Relaxed structures: Ga5P2As2Sb

In Ga5P2As2Sb, every Ga atom was replaced by B, Al or In. Each began in the structure of Ga5P2As2Sb, and the atoms and the lattice relaxed within its symmetry.

Ga5P2As2Sb (I-4m2), relaxed in PBE (VASP):
{"group": "I-4m2", "cell": {"a": 4.067, "c": 28.665}, "sites": [["As", "4f", 0, 0.5, 0.6426], ["Ga", "2b", 0, 0, 0.5], ["Ga", "4e", 0, 0, 0.0925], ["Ga", "4e", 0, 0, 0.3075], ["P", "4f", 0, 0.5, 0.0463], ["Sb", "2c", 0, 0.5, 0.25]]}

B5P2As2Sb (I-4m2), relaxed in PBE (VASP):
{"group": "I-4m2", "cell": {"a": 3.392, "c": 24.102}, "sites": [["As", "4f", 0, 0.5, 0.6422], ["B", "2b", 0, 0, 0.5], ["B", "4e", 0, 0, 0.0914], ["B", "4e", 0, 0, 0.3088], ["P", "4f", 0, 0.5, 0.0461], ["Sb", "2c", 0, 0.5, 0.25]]}

Al5P2As2Sb (I-4m2), relaxed in PBEsol (Quantum ESPRESSO):
{"group": "I-4m2", "cell": {"a": 4.027, "c": 28.343}, "sites": [["Al", "2b", 0, 0, 0.5], ["Al", "4e", 0, 0, 0.0922], ["Al", "4e", 0, 0, 0.308], ["As", "4f", 0, 0.5, 0.642], ["P", "4f", 0, 0.5, 0.0461], ["Sb", "2c", 0, 0.5, 0.25]]}

Al5P2As2Sb (I-4m2), relaxed in PBE (VASP):
{"group": "I-4m2", "cell": {"a": 4.063, "c": 28.624}, "sites": [["Al", "2b", 0, 0, 0.5], ["Al", "4e", 0, 0, 0.092], ["Al", "4e", 0, 0, 0.3082], ["As", "4f", 0, 0.5, 0.6419], ["P", "4f", 0, 0.5, 0.046], ["Sb", "2c", 0, 0.5, 0.25]]}

In5P2As2Sb (I-4m2), relaxed in PBEsol (Quantum ESPRESSO):
{"group": "I-4m2", "cell": {"a": 4.319, "c": 30.247}, "sites": [["As", "4f", 0, 0.5, 0.6428], ["In", "2b", 0, 0, 0.5], ["In", "4e", 0, 0, 0.0927], ["In", "4e", 0, 0, 0.3072], ["P", "4f", 0, 0.5, 0.0464], ["Sb", "2c", 0, 0.5, 0.25]]}

In5P2As2Sb (I-4m2), relaxed in PBE (VASP):
{"group": "I-4m2", "cell": {"a": 4.386, "c": 30.761}, "sites": [["As", "4f", 0, 0.5, 0.6427], ["In", "2b", 0, 0, 0.5], ["In", "4e", 0, 0, 0.0927], ["In", "4e", 0, 0, 0.3072], ["P", "4f", 0, 0.5, 0.0463], ["Sb", "2c", 0, 0.5, 0.25]]}

Al5P2As2Sb (I-4m2), held on the lattice of Ga5P2As2Sb, relaxed in PBEsol (Quantum ESPRESSO):
{"group": "I-4m2", "cell": {"a": 4.008, "c": 28.227}, "sites": [["Al", "2b", 0, 0, 0.5], ["Al", "4e", 0, 0, 0.0922], ["Al", "4e", 0, 0, 0.3081], ["As", "4f", 0, 0.5, 0.642], ["P", "4f", 0, 0.5, 0.0461], ["Sb", "2c", 0, 0.5, 0.25]]}

Al5P2As2Sb (I-4m2), held on the lattice of Ga5P2As2Sb, relaxed in PBE (VASP):
{"group": "I-4m2", "cell": {"a": 4.067, "c": 28.663}, "sites": [["Al", "2b", 0, 0, 0.5], ["Al", "4e", 0, 0, 0.092], ["Al", "4e", 0, 0, 0.3082], ["As", "4f", 0, 0.5, 0.6419], ["P", "4f", 0, 0.5, 0.046], ["Sb", "2c", 0, 0.5, 0.25]]}
